Relaxed structures: Bi2Sb2STe5

One point defect at a time was put into a sheet of Bi2Sb2STe5: Bi vacancy (next to 2 S and 4 Te); Sb-on-Te antisite (site 1 of 5); Te vacancy (site 3 of 5). The perfect cell has 20 atoms. Its lattice was held, and the atoms relaxed.

A sheet of Bi2Sb2STe5, relaxed in r2SCAN (VASP):
20
Lattice="-4.2778 7.4388 0 -4.2778 -7.4388 0 0 0 20.4618" pbc="T T F"
Te -4.278 -5.007 6.471
Te -4.278 2.432 6.471
Te -6.417 -1.287 6.694
Te -2.139 -1.287 6.694
Sb -6.417 1.212 8.113
Sb -2.139 1.212 8.113
Bi -4.278 -2.59 8.536
Bi -4.278 4.849 8.536
Te -4.278 -7.385 10.185
Te -4.278 0.054 10.185
S -6.417 -3.608 10.312
S -2.139 -3.608 10.312
Bi -6.417 -1.339 12.08
Bi -2.139 -1.339 12.08
Sb -4.278 -4.843 12.176
Sb -4.278 2.595 12.176
Te -6.417 1.338 13.771
Te -2.139 1.338 13.771
Te -4.278 -2.527 13.948
Te -4.278 4.912 13.948

A neutral Bi vacancy (next to 2 S and 4 Te) in a sheet of Bi2Sb2STe5, 20-atom cell, spin-polarized, relaxed in r2SCAN (VASP) (doubtful: the cell, or its vacuum, may be too small for this result):
19
Lattice="-4.2778 7.4388 0 -4.2778 -7.4388 0 0 0 20.4618" pbc="T T F"
Te -7.18 -0.812 6.369
Te -1.376 -0.812 6.369
Te -4.278 2.425 6.545
Te -4.278 -4.291 7.14
Sb -6.528 1.485 8.286
Sb -2.027 1.485 8.286
Bi -4.278 4.825 8.557
Te -4.278 -0.216 10.024
Te -4.278 -7.437 10.242
S -6.118 3.536 10.311
S -2.438 3.536 10.311
Sb -4.278 2.412 11.75
Bi -6.395 -1.386 12.13
Bi -2.161 -1.386 12.13
Sb -4.278 -5.032 12.324
Te -6.43 1.147 13.771
Te -2.125 1.147 13.771
Te -4.278 4.614 13.76
Te -4.278 -2.629 14.008

A neutral Bi vacancy (next to 2 S and 4 Te) in a sheet of Bi2Sb2STe5, 20-atom cell, spin-polarized, relaxed in PBEsol (VASP) (doubtful: the cell, or its vacuum, may be too small for this result):
19
Lattice="-4.224 7.3146 0 -4.224 -7.3146 0 0 0 20.4618" pbc="T T F"
Te -7.073 -0.817 6.439
Te -1.375 -0.817 6.439
Te -4.224 2.384 6.573
Te -4.224 -4.195 7.197
Sb -6.427 1.456 8.364
Sb -2.021 1.456 8.364
Bi -4.224 4.716 8.577
Te -4.224 -0.253 9.964
Te -4.224 -7.289 10.226
S -6.1 3.474 10.324
S -2.348 3.474 10.324
Sb -4.224 2.311 11.783
Bi -6.321 -1.379 12.108
Bi -2.127 -1.379 12.108
Sb -4.224 -4.884 12.158
Te -6.378 1.172 13.71
Te -2.07 1.172 13.71
Te -4.224 4.523 13.75
Te -4.224 -2.561 13.965

A neutral Sb-on-Te antisite (site 1 of 5) in a sheet of Bi2Sb2STe5, 20-atom cell, relaxed in r2SCAN (VASP):
20
Lattice="-4.2778 7.4388 0 -4.2778 -7.4388 0 0 0 20.4618" pbc="T T F"
Te -4.322 -5.006 6.505
Te -4.234 2.432 6.505
Te -6.417 -1.254 6.624
Te -2.139 -1.201 6.665
Sb -6.417 1.206 8.078
Bi -4.229 -2.559 8.41
Sb -2.139 1.429 8.38
Bi -4.327 4.879 8.41
S -2.139 3.556 9.87
Te -4.251 -7.372 10.191
Te -4.304 0.066 10.191
S -2.139 -3.589 10.278
Bi -2.139 -1.388 12.014
Sb -4.23 -4.929 12.249
Sb -4.325 2.51 12.249
Bi -6.417 -1.201 12.32
Te -2.139 1.302 13.785
Sb -6.417 1.321 13.924
Te -4.235 -2.54 13.961
Te -4.32 4.899 13.961

A neutral Sb-on-Te antisite (site 1 of 5) in a sheet of Bi2Sb2STe5, 20-atom cell, relaxed in PBEsol (VASP):
20
Lattice="-4.224 7.3146 0 -4.224 -7.3146 0 0 0 20.4618" pbc="T T F"
Te -4.262 -4.927 6.531
Te -4.186 2.388 6.531
Te -6.336 -1.247 6.696
Te -2.112 -1.183 6.72
Sb -6.336 1.225 8.183
Sb -2.112 1.308 8.356
Bi -4.221 -2.556 8.475
Bi -4.227 4.759 8.475
S -2.112 3.58 10.035
Te -4.191 -7.243 10.187
Te -4.257 0.071 10.187
S -2.112 -3.644 10.3
Sb -4.146 -4.811 12.095
Bi -2.112 -1.295 12.081
Sb -4.302 2.503 12.095
Bi -6.336 -1.204 12.259
Te -2.112 1.33 13.694
Sb -6.336 1.337 13.835
Te -4.192 -2.511 13.918
Te -4.256 4.804 13.918

A neutral Te vacancy (site 3 of 5) in a sheet of Bi2Sb2STe5, 20-atom cell, relaxed in r2SCAN (VASP):
19
Lattice="-4.2778 7.4388 0 -4.2778 -7.4388 0 0 0 20.4618" pbc="T T F"
Te -4.278 -4.998 6.48
Te -4.278 2.371 6.498
Te -6.456 -1.298 6.693
Te -2.099 -1.298 6.693
Sb -6.432 1.194 8.114
Sb -2.124 1.194 8.114
Bi -4.278 -2.598 8.549
Bi -4.278 4.877 8.515
Te -4.278 0.056 10.173
S -6.308 -3.614 10.279
S -2.248 -3.614 10.279
Te -4.278 7.411 10.309
Sb -4.278 -4.567 12.089
Bi -6.339 -1.401 12.061
Bi -2.216 -1.401 12.061
Sb -4.278 2.555 12.298
Te -6.462 1.362 13.722
Te -2.094 1.362 13.722
Te -4.278 4.935 13.935

A neutral Te vacancy (site 3 of 5) in a sheet of Bi2Sb2STe5, 20-atom cell, relaxed in PBEsol (VASP):
19
Lattice="-4.224 7.3146 0 -4.224 -7.3146 0 0 0 20.4618" pbc="T T F"
Te -4.224 -4.882 6.516
Te -4.224 2.384 6.575
Te -6.354 -1.24 6.741
Te -2.094 -1.24 6.741
Sb -6.366 1.243 8.245
Sb -2.082 1.243 8.245
Bi -4.224 -2.551 8.515
Bi -4.224 4.778 8.518
S -6.284 -3.662 10.243
S -2.164 -3.662 10.243
Te -4.224 0.082 10.179
Te -4.224 -7.29 10.327
Sb -4.224 -4.581 11.989
Bi -6.232 -1.384 12.077
Bi -2.216 -1.384 12.077
Sb -4.224 2.534 12.133
Te -6.362 1.311 13.659
Te -2.086 1.311 13.659
Te -4.224 4.846 13.902
